Relaxed structures: Ga3AlN4

Hydrostatic pressure was applied to Ga3AlN4. The atoms and the lattice relaxed at each pressure.

Ga3AlN4 (Pm), at 4 GPa, relaxed in PBEsol (Quantum ESPRESSO):
{"group": "Pm", "cell": {"a": 5.112, "b": 3.146, "c": 5.445, "beta": 90.04}, "sites": [["Al", "1b", 0.0022, 0.5, 0.6674], ["Ga", "1a", 0.0013, 0, 0.1661], ["Ga", "1a", 0.5005, 0, 0.8315], ["Ga", "1b", 0.5006, 0.5, 0.335], ["N", "1a", 0.1192, 0, 0.8263], ["N", "1a", 0.622, 0, 0.1662], ["N", "1b", 0.1212, 0.5, 0.3402], ["N", "1b", 0.633, 0.5, 0.6673]]}

Ga3AlN4 (Pm), at 16 GPa, relaxed in PBEsol (Quantum ESPRESSO):
{"group": "Pm", "cell": {"a": 5.024, "b": 3.093, "c": 5.352, "beta": 90.05}, "sites": [["Al", "1b", 0.0024, 0.5, 0.6675], ["Ga", "1a", 0.0013, 0, 0.166], ["Ga", "1a", 0.5003, 0, 0.8313], ["Ga", "1b", 0.5006, 0.5, 0.3352], ["N", "1a", 0.1191, 0, 0.8262], ["N", "1a", 0.6219, 0, 0.1661], ["N", "1b", 0.1211, 0.5, 0.3402], ["N", "1b", 0.6333, 0.5, 0.6675]]}
